Relaxed structures: SnGe2Si7

One point defect at a time was put into SnGe2Si7: Ge vacancy (next to 2 Si and 2 Sn); Si-on-Ge antisite (next to 2 Si and 2 Sn); Si-on-Sn antisite. The perfect cell has 50 atoms. Its lattice was held, and the atoms relaxed.

SnGe2Si7 (Imm2), relaxed in r2SCAN:
{"group": "Imm2", "cell": {"a": 3.949, "b": 3.956, "c": 28.029}, "sites": [["Ge", "2a", 0, 0, 0.5077], ["Ge", "2a", 0, 0, 0.7003], ["Si", "2a", 0, 0, 0.1036], ["Si", "2a", 0, 0, 0.2969], ["Si", "2a", 0, 0, 0.8915], ["Si", "2b", 0, 0.5, 0.151], ["Si", "2b", 0, 0.5, 0.3446], ["Si", "2b", 0, 0.5, 0.5561], ["Si", "2b", 0, 0.5, 0.7496], ["Sn", "2b", 0, 0.5, 0.9486]]}

SnGe2Si7 (Imm2), relaxed in PBEsol:
{"group": "Imm2", "cell": {"a": 3.943, "b": 3.951, "c": 27.942}, "sites": [["Ge", "2a", 0, 0, 0.5077], ["Ge", "2a", 0, 0, 0.7004], ["Si", "2a", 0, 0, 0.1037], ["Si", "2a", 0, 0, 0.2969], ["Si", "2a", 0, 0, 0.8914], ["Si", "2b", 0, 0.5, 0.1509], ["Si", "2b", 0, 0.5, 0.3445], ["Si", "2b", 0, 0.5, 0.5563], ["Si", "2b", 0, 0.5, 0.7496], ["Sn", "2b", 0, 0.5, 0.9485]]}

A neutral Ge vacancy (next to 2 Si and 2 Sn) in SnGe2Si7 (Imm2), 50-atom cell, relaxed in r2SCAN:
49
Lattice="-7.8979 3.956 0 -3.9489 -7.912 0 5.9234 1.978 14.0143" pbc="T T T"
Ge -5.987 -6.056 0.218
Ge -5.657 -1.998 0.189
Ge -9.808 -1.856 0.218
Ge -6.19 1.998 0.189
Si -5.888 -4.003 1.551
Si -9.908 -3.909 1.551
Si -1.97 -3.773 1.57
Si -1.979 -0.183 1.57
Si -5.923 0 1.562
Si -7.898 -3.956 2.855
Si -3.93 -3.964 2.904
Si -7.905 0.001 2.892
Si -3.942 -0.001 2.892
Si -0.019 0.008 2.904
Si -3.949 -5.934 4.244
Si -7.911 -1.987 4.212
Si -3.975 -1.979 4.223
Si 0.027 -1.977 4.223
Si -3.936 1.987 4.212
Ge -1.97 -5.941 5.619
Ge -5.936 -1.986 5.613
Ge -1.974 -1.978 5.582
Ge -5.911 1.986 5.613
Ge -1.979 1.985 5.619
Si -5.927 -3.957 7.012
Si -1.97 -3.943 6.983
Si -5.923 0 6.982
Si -1.979 -0.013 6.983
Si 1.978 0.001 7.012
Si -3.933 -3.957 8.33
Si 0.006 -3.931 8.313
Si -3.955 -0.025 8.313
Si -0.016 0.001 8.33
Si -3.949 3.956 8.344
Si -0.004 -5.899 9.65
Si -3.945 1.943 9.65
Si -3.952 -1.988 9.68
Si 0.003 -1.968 9.68
Si 0 1.978 9.675
Si -5.945 -1.998 10.983
Si -1.974 -1.978 10.998
Si 1.996 -1.958 10.983
Si 1.984 1.946 10.984
Si -1.984 2.01 10.984
Sn -2.122 -3.978 12.588
Sn 1.974 -3.956 12.582
Sn -1.827 0.022 12.588
Sn 2.46 -0.01 12.627
Sn -2.46 3.966 12.627

A neutral Ge vacancy (next to 2 Si and 2 Sn) in SnGe2Si7 (Imm2), 50-atom cell, relaxed in PBEsol:
49
Lattice="-7.8867 3.9507 0 -3.9434 -7.9015 0 5.915 1.9754 13.9711" pbc="T T T"
Ge -5.978 -6.098 0.231
Ge -5.659 -2.004 0.198
Ge -9.795 -1.803 0.231
Ge -6.171 2.004 0.198
Si -5.879 -4.023 1.544
Si -9.895 -3.879 1.544
Si -1.97 -3.653 1.521
Si -1.973 -0.298 1.521
Si -5.915 0 1.565
Si -7.887 -3.951 2.841
Si -3.914 -3.953 2.881
Si -7.908 0.012 2.869
Si -3.922 -0.012 2.869
Si -0.029 0.002 2.881
Si -3.943 -5.926 4.213
Si -7.904 -1.979 4.186
Si -3.977 -1.978 4.206
Si 0.034 -1.973 4.206
Si -3.926 1.979 4.186
Ge -1.97 -5.938 5.595
Ge -5.935 -1.98 5.595
Ge -1.972 -1.975 5.557
Ge -5.895 1.98 5.595
Ge -1.974 1.987 5.595
Si -5.922 -3.95 6.992
Si -1.965 -3.939 6.957
Si -5.915 0 6.968
Si -1.978 -0.012 6.957
Si 1.978 -0.001 6.992
Si -3.925 -3.952 8.302
Si 0.004 -3.928 8.294
Si -3.948 -0.023 8.294
Si -0.019 0.001 8.302
Si -3.943 3.951 8.326
Si -0.003 -5.896 9.631
Si -3.941 1.945 9.631
Si 0 1.975 9.645
Si -3.945 -1.989 9.652
Si 0.002 -1.962 9.652
Si -5.932 -2.009 10.959
Si -1.972 -1.975 10.968
Si 1.989 -1.942 10.959
Si 1.978 1.924 10.958
Si -1.978 2.027 10.958
Sn -2.114 -3.981 12.549
Sn 1.972 -3.951 12.545
Sn -1.829 0.03 12.549
Sn 2.465 -0.014 12.632
Sn -2.465 3.964 12.632

A neutral Si-on-Ge antisite (next to 2 Si and 2 Sn) in SnGe2Si7 (Imm2), 50-atom cell, relaxed in r2SCAN:
50
Lattice="-7.8979 3.956 0 -3.9489 -7.912 0 5.9234 1.978 14.0143" pbc="T T T"
Ge -5.926 -5.944 0.213
Ge -9.87 -1.968 0.213
Ge -5.918 -1.981 0.214
Si -1.974 -1.978 0.219
Ge -5.929 1.981 0.214
Si -9.872 -3.95 1.572
Si -5.924 -3.962 1.572
Si -1.974 -3.929 1.556
Si -5.923 0 1.573
Si -1.975 -0.027 1.556
Si -7.898 -3.956 2.903
Si -3.947 -3.953 2.899
Si -7.901 0.005 2.9
Si -3.946 -0.005 2.9
Si -0.002 -0.003 2.899
Si -3.949 -5.934 4.224
Si -7.9 -1.976 4.227
Si -3.95 -1.979 4.231
Si 0.001 -1.977 4.231
Si -3.947 1.976 4.227
Ge -1.975 -5.935 5.612
Ge -5.925 -1.977 5.614
Ge -1.974 -1.978 5.614
Ge -5.922 1.977 5.614
Ge -1.974 1.979 5.612
Si -5.923 -3.956 6.995
Si -1.974 -3.956 6.995
Si -5.923 0 6.996
Si -1.975 0 6.995
Si 1.975 0 6.995
Si -3.948 -3.958 8.324
Si 0.001 -3.955 8.325
Si -3.95 -0.001 8.325
Si -0.001 0.002 8.324
Si -3.949 3.956 8.323
Si 0 -5.934 9.66
Si -3.951 -1.981 9.661
Si 0.002 -1.975 9.661
Si -3.949 1.978 9.66
Si 0 1.978 9.665
Si -5.926 -1.984 10.981
Si -1.974 -1.978 10.974
Si 1.977 -1.972 10.981
Si -1.977 1.984 10.981
Si 1.977 1.972 10.981
Sn -1.979 -3.956 12.574
Sn 1.974 -3.956 12.573
Sn -1.97 0 12.574
Sn 2.002 0 12.595
Sn -2.002 3.956 12.595

A neutral Si-on-Ge antisite (next to 2 Si and 2 Sn) in SnGe2Si7 (Imm2), 50-atom cell, relaxed in PBEsol:
50
Lattice="-7.8867 3.9507 0 -3.9434 -7.9015 0 5.915 1.9754 13.9711" pbc="T T T"
Ge -5.918 -5.937 0.213
Ge -9.856 -1.965 0.213
Ge -5.909 -1.979 0.214
Si -1.972 -1.975 0.22
Ge -5.921 1.979 0.214
Si -5.916 -3.957 1.57
Si -9.858 -3.944 1.57
Si -1.972 -3.922 1.553
Si -5.915 0 1.571
Si -1.972 -0.028 1.553
Si -7.887 -3.951 2.895
Si -3.941 -3.947 2.89
Si -7.89 0.005 2.891
Si -3.94 -0.005 2.891
Si -0.002 -0.004 2.89
Si -3.943 -5.926 4.209
Si -7.889 -1.973 4.213
Si -3.945 -1.976 4.217
Si 0.002 -1.975 4.217
Si -3.941 1.973 4.213
Ge -1.973 -5.927 5.595
Ge -5.917 -1.974 5.597
Ge -1.972 -1.975 5.597
Ge -5.913 1.974 5.597
Ge -1.971 1.976 5.595
Si -5.915 -3.951 6.975
Si -1.971 -3.951 6.976
Si -5.915 0 6.977
Si -1.973 0 6.976
Si 1.972 0 6.975
Si -3.942 -3.953 8.299
Si 0.001 -3.95 8.3
Si -3.945 -0.001 8.3
Si -0.002 0.002 8.299
Si -3.943 3.951 8.298
Si 0 -5.926 9.628
Si -3.946 -1.979 9.63
Si 0.002 -1.972 9.63
Si -3.944 1.976 9.628
Si 0 1.975 9.634
Si -5.918 -1.982 10.944
Si -1.972 -1.975 10.937
Si 1.975 -1.969 10.944
Si -1.975 1.982 10.945
Si 1.975 1.969 10.945
Sn -1.977 -3.95 12.532
Sn 1.972 -3.951 12.532
Sn -1.966 0 12.532
Sn 2.001 0 12.555
Sn -2.001 3.951 12.555

A neutral Si-on-Sn antisite in SnGe2Si7 (Imm2), 50-atom cell, relaxed in r2SCAN:
50
Lattice="-7.8979 3.956 0 -3.9489 -7.912 0 5.9234 1.978 14.0143" pbc="T T T"
Ge -1.848 -1.978 0.094
Ge -6.05 1.978 0.094
Ge -5.946 -5.93 0.215
Ge -9.872 -1.978 0.213
Ge -5.901 -1.982 0.215
Si -9.896 -3.979 1.533
Si -1.951 -3.932 1.533
Si -5.943 0.021 1.531
Si -1.955 -0.021 1.531
Si -5.923 -3.956 1.574
Si -7.912 -3.97 2.882
Si -3.934 -3.941 2.882
Si -7.897 0.001 2.894
Si -3.949 0 2.86
Si -0.001 -0.001 2.894
Si -3.942 -5.929 4.218
Si -7.905 -1.983 4.218
Si -3.954 -1.97 4.218
Si 0 -1.978 4.23
Si -3.944 1.97 4.218
Ge -1.974 -5.934 5.614
Ge -5.925 -1.977 5.612
Ge -1.976 -1.978 5.618
Ge -5.922 1.978 5.618
Ge -1.973 1.977 5.612
Si -5.923 -3.956 6.997
Si -1.969 -3.964 7.007
Si -5.916 0.004 7.011
Si -1.982 -0.004 7.011
Si 1.969 0.008 7.007
Si -3.949 -3.954 8.332
Si 0.013 -3.971 8.346
Si -0.013 0.015 8.346
Si -3.949 3.954 8.332
Si -3.949 0 8.369
Si 0.022 -5.96 9.698
Si -3.967 -1.999 9.702
Si 0 -1.978 9.658
Si -3.93 1.999 9.702
Si -0.022 2.004 9.698
Si -1.969 -1.953 10.978
Si 1.969 -2.003 10.978
Si 1.974 1.978 10.977
Si -5.923 -2.11 11.092
Si -1.974 2.11 11.092
Sn 1.962 -3.991 12.581
Sn -2.002 -3.944 12.568
Sn -1.962 0.035 12.581
Sn 2.002 -0.012 12.568
Si -1.974 3.956 12.572

A neutral Si-on-Sn antisite in SnGe2Si7 (Imm2), 50-atom cell, relaxed in PBEsol:
50
Lattice="-7.8867 3.9507 0 -3.9434 -7.9015 0 5.915 1.9754 13.9711" pbc="T T T"
Ge -1.843 -1.975 0.093
Ge -6.044 1.975 0.093
Ge -5.938 -5.922 0.216
Ge -9.858 -1.975 0.213
Ge -5.892 -1.98 0.216
Si -9.882 -3.976 1.53
Si -1.948 -3.925 1.53
Si -5.935 0.023 1.528
Si -1.952 -0.023 1.528
Si -5.915 -3.951 1.574
Si -7.902 -3.966 2.875
Si -3.928 -3.936 2.875
Si -7.886 0.002 2.886
Si -3.943 0 2.851
Si -0.001 -0.002 2.886
Si -3.936 -5.921 4.203
Si -7.894 -1.981 4.203
Si -3.949 -1.967 4.204
Si 0 -1.975 4.216
Si -3.938 1.967 4.204
Ge -1.972 -5.926 5.597
Ge -5.917 -1.974 5.596
Ge -1.973 -1.976 5.602
Ge -5.914 1.976 5.602
Ge -1.97 1.974 5.596
Si -5.915 -3.951 6.977
Si -1.965 -3.959 6.988
Si -5.907 0.005 6.991
Si -1.98 -0.005 6.991
Si 1.965 0.008 6.988
Si 0.014 -3.967 8.321
Si -3.943 -3.948 8.307
Si -3.943 0 8.345
Si -0.014 0.016 8.321
Si -3.944 3.948 8.307
Si 0 -1.975 9.625
Si 0.024 -5.953 9.667
Si -3.963 -1.996 9.671
Si -3.923 1.996 9.671
Si -0.024 2.002 9.667
Si 1.966 -2.001 10.94
Si -1.966 -1.95 10.94
Si 1.972 1.975 10.94
Si -5.915 -2.109 11.055
Si -1.972 2.109 11.055
Sn 1.959 -3.987 12.539
Sn -1.999 -3.938 12.527
Sn -1.959 0.036 12.539
Sn 1.999 -0.013 12.527
Si -1.972 3.951 12.53
